Pb7Se5Te2 (R3m)

Pb7Se5Te2 was modelled from Cd7Se5Te2 (R3m; itself made from CdSe by substitution) by replacing Cd by Pb.

How was it computed?
The geometry is from r2SCAN (VASP, 450 eV cutoff) under symmetry constraints. Single-point runs followed with the hybrid HSE06 (VASP). Values from PBEsol (VASP) follow a separate relaxation.

Computing times, on virtual CPUs of a shared Intel Xeon server
Method | k-points | One run
r2SCAN (VASP) | 6×6×6 | 4.1 min on 16 CPUs
PBEsol (VASP) | 6×6×6 | 2.9 min on 8 CPUs
TASK (VASP) | 6×6×6 | 4.9 min on 8 CPUs
HSE06 (VASP) | 3×3×3 | 14 min on 16 CPUs
One run is the wall time to compute the 14-atom cell from scratch, at fixed geometry with those k-points, plus any analysis of its bands, orbitals and charges, which differs between methods.

The cell's proportions changed by 40% as it relaxed. A machine-learned potential finds that this structure, once disturbed, distorts and gains at least 144 meV per atom. Spin-orbit coupling is left out of the properties listed below, though the crystal holds Pb and Te.

What does the calculation predict?
Method | Band gap (eV) | Formation energy (eV/atom) | Volume per atom (Å³) | Harmonic-mean electron mass (m_e)
r2SCAN | 0.88 | −0.438 | 40.19 | 0.384
HSE06 | 1.13 | n/a | n/a | n/a
PBEsol | 0.42 | −0.265 | 38.40 | 0.343

In r2SCAN the gap is indirect; the valence edge is mainly Se p and Te p. TASK in the program VASP disagrees on the band gap, giving 1.75 eV.

What is known of its stability?
At 0 K, the machine-learned potential PET-OMAD-S finds a vibration that is very soft or unstable.

Where are the atoms?
The crystal is trigonal (R3m). Its primitive cell in extended XYZ format, in Å:
14
Lattice="-4.2597 0 0 2.1299 -3.689 0 2.1299 1.2297 35.8053" pbc="T T T"
Se 0 0 34.415
Se 2.13 -1.23 29.439
Se 0 0 18.999
Se -2.13 -1.23 14.025
Se 0 0 3.584
Pb 0 0 0.07
Pb 0 0 30.897
Pb 2.13 -1.23 25.893
Pb 0 -2.459 20.455
Pb 0 0 15.482
Pb -2.13 -1.23 10.478
Pb 0 -2.459 5.04
Te 0 -2.459 24.162
Te 0 -2.459 8.747